Relaxed structures: Hg2SeS

Biaxial strain was applied to Hg2SeS in the (100) plane. Positive strain is tensile. Indices refer to the conventional cell of the ordered crystal (P-4m2). On the cubic axes of the simpler crystal in which S and Se aren't told apart, (100) is of the type {110}. The atoms and the rest of the lattice relaxed, so that the only stress is the imposed one.

Hg2SeS (P-4m2), -1.2% biaxial strain in the (100) plane, relaxed in LDA (VASP):
{"group": "Pmm2", "cell": {"a": 4.163, "b": 4.269, "c": 5.893}, "sites": [["Hg", "1a", 0, 0, 0.9905], ["Hg", "1d", 0.5, 0.5, 0.5161], ["S", "1c", 0.5, 0, 0.7466], ["Se", "1b", 0, 0.5, 0.2467]]}

Hg2SeS (P-4m2), -2.4% biaxial strain in the (100) plane, relaxed in LDA (VASP):
{"group": "Pmm2", "cell": {"a": 4.113, "b": 4.325, "c": 5.821}, "sites": [["Hg", "1a", 0, 0, 0.9939], ["Hg", "1d", 0.5, 0.5, 0.5199], ["S", "1c", 0.5, 0, 0.7429], ["Se", "1b", 0, 0.5, 0.2433]]}

Hg2SeS (P-4m2), -3.6% biaxial strain in the (100) plane, relaxed in LDA (VASP):
{"group": "Pmm2", "cell": {"a": 4.062, "b": 4.38, "c": 5.75}, "sites": [["Hg", "1a", 0, 0, 0.9975], ["Hg", "1d", 0.5, 0.5, 0.524], ["S", "1c", 0.5, 0, 0.739], ["Se", "1b", 0, 0.5, 0.2395]]}

Hg2SeS (P-4m2), -3.6% biaxial strain in the (100) plane, other dimensions held, relaxed in LDA (VASP):
{"group": "Pmm2", "cell": {"a": 4.062, "b": 4.214, "c": 5.75}, "sites": [["Hg", "1a", 0, 0, 0.9921], ["Hg", "1d", 0.5, 0.5, 0.5193], ["S", "1c", 0.5, 0, 0.7441], ["Se", "1b", 0, 0.5, 0.2446]]}
